Relaxed structures: Nb4IrPd3Si4

In Nb4IrPd3Si4, one Si atom in 8 (site 4 of 4) was replaced by Al, Ga or Ge. All runs used one cell of 24 atoms, in which the atoms and the lattice relaxed.

Nb4IrPd3Si4 (Pm), relaxed in r2SCAN:
{"group": "Pm", "cell": {"a": 6.449, "b": 3.773, "c": 7.393, "beta": 90.32}, "sites": [["Ir", "1a", 0.6456, 0, 0.4425], ["Nb", "1a", 0.0303, 0, 0.6633], ["Nb", "1a", 0.5254, 0, 0.8284], ["Nb", "1b", 0.4774, 0.5, 0.1707], ["Nb", "1b", 0.9688, 0.5, 0.3358], ["Pd", "1a", 0.1477, 0, 0.0631], ["Pd", "1b", 0.3529, 0.5, 0.5608], ["Pd", "1b", 0.8496, 0.5, 0.9355], ["Si", "1a", 0.2707, 0, 0.3708], ["Si", "1a", 0.766, 0, 0.1317], ["Si", "1b", 0.2324, 0.5, 0.872], ["Si", "1b", 0.7331, 0.5, 0.6254]]}

Nb4IrPd3Si4 (Pm), relaxed in PBEsol:
{"group": "Pm", "cell": {"a": 6.395, "b": 3.766, "c": 7.356, "beta": 90.27}, "sites": [["Ir", "1a", 0.646, 0, 0.4424], ["Nb", "1a", 0.03, 0, 0.6649], ["Nb", "1a", 0.5262, 0, 0.827], ["Nb", "1b", 0.4768, 0.5, 0.172], ["Nb", "1b", 0.9684, 0.5, 0.3346], ["Pd", "1a", 0.1478, 0, 0.0622], ["Pd", "1b", 0.3523, 0.5, 0.5606], ["Pd", "1b", 0.8502, 0.5, 0.9366], ["Si", "1a", 0.269, 0, 0.3709], ["Si", "1a", 0.7651, 0, 0.1306], ["Si", "1b", 0.2338, 0.5, 0.8724], ["Si", "1b", 0.7344, 0.5, 0.626]]}

Nb4IrPd3Si4 (Pm), relaxed in r2SCAN+SOC:
{"group": "Pm", "cell": {"a": 6.448, "b": 3.772, "c": 7.394, "beta": 90.32}, "sites": [["Ir", "1a", 0.6456, 0, 0.4422], ["Nb", "1a", 0.0302, 0, 0.6632], ["Nb", "1a", 0.5253, 0, 0.8283], ["Nb", "1b", 0.4776, 0.5, 0.1708], ["Nb", "1b", 0.9686, 0.5, 0.336], ["Pd", "1a", 0.1478, 0, 0.0633], ["Pd", "1b", 0.353, 0.5, 0.5608], ["Pd", "1b", 0.8497, 0.5, 0.9354], ["Si", "1a", 0.2705, 0, 0.3708], ["Si", "1a", 0.7662, 0, 0.1314], ["Si", "1b", 0.2324, 0.5, 0.872], ["Si", "1b", 0.7331, 0.5, 0.6256]]}

Nb4IrPd3Si4 (Pm), relaxed in HSE06:
{"group": "Pm", "cell": {"a": 6.446, "b": 3.748, "c": 7.371, "beta": 90.32}, "sites": [["Ir", "1a", 0.6444, 0, 0.4439], ["Nb", "1a", 0.0309, 0, 0.6617], ["Nb", "1a", 0.5241, 0, 0.829], ["Nb", "1b", 0.4793, 0.5, 0.1699], ["Nb", "1b", 0.9681, 0.5, 0.3372], ["Pd", "1a", 0.149, 0, 0.0638], ["Pd", "1b", 0.3537, 0.5, 0.5598], ["Pd", "1b", 0.8483, 0.5, 0.9346], ["Si", "1a", 0.2706, 0, 0.3702], ["Si", "1a", 0.7671, 0, 0.1329], ["Si", "1b", 0.2313, 0.5, 0.8712], ["Si", "1b", 0.7333, 0.5, 0.6259]]}

Al substituting for Si (site 4 of 4) in Nb4IrPd3Si4 (Pm), 1 in 8, relaxed in r2SCAN:
24
Lattice="-6.4566 -3.7828 0.0215 6.4566 -3.7828 -0.0215 -0.0251 3.7828 7.4104" pbc="T T T"
Pd 0.97 -5.674 0.431
Pd 0.942 -1.891 0.463
Si -1.465 -5.674 0.964
Si -1.547 -1.891 0.961
Nb -3.39 -3.848 1.283
Nb 3.067 -3.718 1.261
Nb -0.213 -3.761 2.49
Nb -0.213 -0.022 2.49
Al -4.732 -1.891 2.765
Si 1.709 -1.891 2.771
Pd 4.183 -1.891 3.249
Pd -2.298 -1.891 3.264
Ir 2.289 -3.75 4.149
Ir 2.289 -0.032 4.149
Si -1.761 -3.779 4.665
Si -1.761 -0.003 4.665
Nb 0.176 -1.891 4.921
Nb 0.181 1.891 4.942
Nb 3.357 -1.891 6.129
Nb -3.107 -1.891 6.151
Si 1.493 0.002 6.434
Si -4.964 -0.002 6.455
Pd -0.98 0.005 6.947
Pd 5.477 -0.005 6.926

Al substituting for Si (site 4 of 4) in Nb4IrPd3Si4 (Pm), 1 in 8, relaxed in PBEsol:
24
Lattice="-6.4027 -3.7761 0.0203 6.4027 -3.7761 -0.0203 -0.0236 3.7761 7.3728" pbc="T T T"
Pd 0.958 -5.664 0.421
Pd 0.933 -1.888 0.454
Si -1.46 -5.664 0.957
Si -1.543 -1.888 0.952
Nb -3.366 -3.839 1.284
Nb 3.037 -3.713 1.263
Nb -0.21 -3.751 2.466
Nb -0.21 -0.025 2.466
Al -4.704 -1.888 2.745
Si 1.688 -1.888 2.754
Pd 4.154 -1.888 3.235
Pd -2.275 -1.888 3.25
Ir 2.265 -3.745 4.127
Ir 2.265 -0.031 4.127
Si -1.736 -3.773 4.641
Si -1.736 -0.003 4.641
Nb 0.177 -1.888 4.904
Nb 0.183 1.888 4.927
Nb -3.073 -1.888 6.112
Nb 3.335 -1.888 6.091
Si -4.915 -0.003 6.429
Si 1.487 0.003 6.409
Pd -0.97 0.005 6.919
Pd 5.433 -0.005 6.899

Al substituting for Si (site 4 of 4) in Nb4IrPd3Si4 (Pm), 1 in 8, relaxed in HSE06:
24
Lattice="-6.451 -3.7595 0.0221 6.451 -3.7595 -0.0221 -0.0258 3.7595 7.3862" pbc="T T T"
Pd 0.978 -5.639 0.432
Pd 0.944 -1.88 0.465
Si -1.456 -5.639 0.967
Si -1.543 -1.88 0.965
Nb -3.379 -3.829 1.277
Nb 3.072 -3.69 1.255
Nb -0.214 -3.74 2.496
Nb -0.214 -0.019 2.496
Al -4.728 -1.88 2.752
Si 1.704 -1.88 2.757
Pd 4.175 -1.88 3.245
Pd -2.304 -1.88 3.257
Ir 2.295 -3.726 4.128
Ir 2.295 -0.033 4.128
Si -1.76 -3.756 4.653
Si -1.76 -0.004 4.653
Nb 0.176 -1.88 4.894
Nb 0.182 1.88 4.913
Nb -3.116 -1.88 6.138
Nb 3.343 -1.88 6.11
Si -4.964 -0.002 6.427
Si 1.487 0.002 6.405
Pd -0.986 0.006 6.922
Pd 5.465 -0.006 6.9

Ga substituting for Si (site 4 of 4) in Nb4IrPd3Si4 (Pm), 1 in 8, relaxed in r2SCAN:
24
Lattice="-6.4495 -3.7834 0.0175 6.4495 -3.7834 -0.0175 -0.0204 3.7834 7.4168" pbc="T T T"
Pd 0.951 -5.675 0.383
Pd 0.947 -1.892 0.468
Si -1.475 -5.675 0.961
Si -1.545 -1.892 0.965
Nb -3.391 -3.834 1.294
Nb 3.059 -3.733 1.277
Nb -0.206 -3.751 2.494
Nb -0.206 -0.033 2.494
Ga -4.768 -1.892 2.733
Si 1.721 -1.892 2.78
Pd -2.292 -1.892 3.275
Pd 4.19 -1.892 3.251
Ir 2.291 -3.752 4.171
Ir 2.291 -0.031 4.171
Si -1.752 -3.782 4.669
Si -1.752 -0.002 4.669
Nb 0.176 -1.892 4.921
Nb 0.198 1.892 4.942
Nb 3.363 -1.892 6.124
Nb -3.093 -1.892 6.158
Si 1.501 0.009 6.446
Si -4.948 -0.009 6.464
Pd 5.474 -0.011 6.937
Pd -0.975 0.011 6.954

Ga substituting for Si (site 4 of 4) in Nb4IrPd3Si4 (Pm), 1 in 8, relaxed in PBEsol:
24
Lattice="-6.3952 -3.7756 0.017 6.3952 -3.7756 -0.017 -0.0196 3.7756 7.3797" pbc="T T T"
Pd 0.938 -5.663 0.378
Pd 0.939 -1.888 0.46
Si -1.474 -5.663 0.953
Si -1.538 -1.888 0.956
Nb -3.367 -3.819 1.296
Nb 3.028 -3.732 1.279
Nb -0.203 -3.743 2.469
Nb -0.203 -0.033 2.469
Ga -4.737 -1.888 2.718
Si 1.7 -1.888 2.762
Pd 4.158 -1.888 3.236
Pd -2.267 -1.888 3.261
Ir 2.267 -3.746 4.147
Ir 2.267 -0.03 4.147
Si -1.727 -3.774 4.646
Si -1.727 -0.001 4.646
Nb 0.179 -1.888 4.905
Nb 0.2 1.888 4.926
Nb -3.061 -1.888 6.118
Nb 3.339 -1.888 6.089
Si -4.901 -0.009 6.438
Si 1.494 0.009 6.421
Pd -0.967 0.01 6.926
Pd 5.428 -0.01 6.909

Ga substituting for Si (site 4 of 4) in Nb4IrPd3Si4 (Pm), 1 in 8, relaxed in HSE06:
24
Lattice="-6.4455 -3.761 0.0171 6.4455 -3.761 -0.0171 -0.0199 3.761 7.3929" pbc="T T T"
Pd 0.96 -5.641 0.38
Pd 0.944 -1.88 0.47
Si -1.463 -5.641 0.963
Si -1.547 -1.88 0.969
Nb -3.383 -3.824 1.289
Nb 3.063 -3.698 1.271
Nb -0.207 -3.73 2.498
Nb -0.207 -0.031 2.498
Ga -4.763 -1.88 2.719
Si 1.717 -1.88 2.768
Pd 4.186 -1.88 3.248
Pd -2.297 -1.88 3.268
Ir 2.301 -3.727 4.153
Ir 2.301 -0.034 4.153
Si -1.749 -3.759 4.657
Si -1.749 -0.002 4.657
Nb 0.177 -1.88 4.895
Nb 0.201 1.88 4.915
Nb -3.102 -1.88 6.144
Nb 3.352 -1.88 6.103
Si -4.949 -0.01 6.435
Si 1.496 0.01 6.418
Pd -0.982 0.013 6.93
Pd 5.463 -0.013 6.912

Ge substituting for Si (site 4 of 4) in Nb4IrPd3Si4 (Pm), 1 in 8, relaxed in r2SCAN:
24
Lattice="-6.4532 -3.7851 0.0172 6.4532 -3.7851 -0.0172 -0.02 3.7851 7.4121" pbc="T T T"
Pd 0.948 -5.678 0.399
Pd 0.963 -1.893 0.473
Si -1.493 -5.678 0.953
Si -1.518 -1.893 0.958
Nb -3.389 -3.805 1.281
Nb 3.064 -3.766 1.263
Nb -0.212 -3.748 2.497
Nb -0.212 -0.037 2.497
Ge -4.772 -1.893 2.75
Si 1.731 -1.893 2.771
Pd 4.189 -1.893 3.242
Pd -2.283 -1.893 3.279
Ir 2.283 -3.757 4.162
Ir 2.283 -0.028 4.162
Si -1.756 -3.786 4.67
Si -1.756 0.001 4.67
Nb 0.182 -1.893 4.914
Nb 0.19 1.893 4.94
Nb 3.367 -1.893 6.128
Nb -3.094 -1.893 6.163
Si 1.499 0.009 6.441
Si -4.954 -0.009 6.458
Pd -0.975 0.006 6.947
Pd 5.478 -0.006 6.93

Ge substituting for Si (site 4 of 4) in Nb4IrPd3Si4 (Pm), 1 in 8, relaxed in PBEsol:
24
Lattice="-6.3975 -3.7784 0.0152 6.3975 -3.7784 -0.0152 -0.0176 3.7784 7.3746" pbc="T T T"
Pd 0.936 -5.668 0.394
Pd 0.952 -1.889 0.464
Si -1.491 -5.668 0.945
Si -1.513 -1.889 0.948
Nb -3.366 -3.794 1.285
Nb 3.032 -3.763 1.27
Nb -0.206 -3.743 2.472
Nb -0.206 -0.035 2.472
Ge -4.738 -1.889 2.733
Si 1.708 -1.889 2.753
Pd 4.157 -1.889 3.228
Pd -2.257 -1.889 3.262
Ir 2.262 -3.752 4.139
Ir 2.262 -0.027 4.139
Si -1.729 -3.78 4.645
Si -1.729 0.001 4.645
Nb 0.186 -1.889 4.899
Nb 0.192 1.889 4.923
Nb -3.061 -1.889 6.119
Nb 3.342 -1.889 6.09
Si -4.904 -0.009 6.432
Si 1.493 0.009 6.417
Pd -0.965 0.006 6.919
Pd 5.432 -0.006 6.903

Ge substituting for Si (site 4 of 4) in Nb4IrPd3Si4 (Pm), 1 in 8, relaxed in r2SCAN+SOC:
24
Lattice="-6.4527 -3.784 0.0175 6.4527 -3.784 -0.0175 -0.0203 3.784 7.4134" pbc="T T T"
Pd 0.947 -5.676 0.4
Pd 0.962 -1.892 0.474
Si -1.492 -5.676 0.953
Si -1.518 -1.892 0.958
Nb -3.388 -3.804 1.281
Nb 3.065 -3.764 1.264
Nb -0.211 -3.747 2.498
Nb -0.211 -0.037 2.498
Ge -4.772 -1.892 2.75
Si 1.73 -1.892 2.77
Pd 4.187 -1.892 3.242
Pd -2.283 -1.892 3.278
Ir 2.282 -3.756 4.165
Ir 2.282 -0.028 4.165
Si -1.755 -3.785 4.671
Si -1.755 0.001 4.671
Nb 0.183 -1.892 4.913
Nb 0.191 1.892 4.939
Nb 3.365 -1.892 6.128
Nb -3.095 -1.892 6.163
Si 1.497 0.009 6.444
Si -4.956 -0.009 6.462
Pd -0.976 0.006 6.947
Pd 5.477 -0.006 6.929

Ge substituting for Si (site 4 of 4) in Nb4IrPd3Si4 (Pm), 1 in 8, relaxed in HSE06:
24
Lattice="-6.4494 -3.7609 0.0164 6.4494 -3.7609 -0.0164 -0.0191 3.7609 7.389" pbc="T T T"
Pd 0.954 -5.641 0.401
Pd 0.971 -1.88 0.479
Si -1.487 -5.641 0.954
Si -1.509 -1.88 0.962
Nb -3.381 -3.779 1.272
Nb 3.069 -3.742 1.256
Nb -0.214 -3.727 2.501
Nb -0.214 -0.034 2.501
Ge -4.768 -1.88 2.735
Si 1.727 -1.88 2.761
Pd 4.18 -1.88 3.239
Pd -2.287 -1.88 3.276
Ir 2.292 -3.734 4.141
Ir 2.292 -0.027 4.141
Si -1.753 -3.762 4.659
Si -1.753 0.002 4.659
Nb 0.186 -1.88 4.889
Nb 0.195 1.88 4.912
Nb -3.104 -1.88 6.149
Nb 3.355 -1.88 6.114
Si -4.957 -0.009 6.429
Si 1.492 0.009 6.412
Pd -0.982 0.006 6.92
Pd 5.467 -0.006 6.904
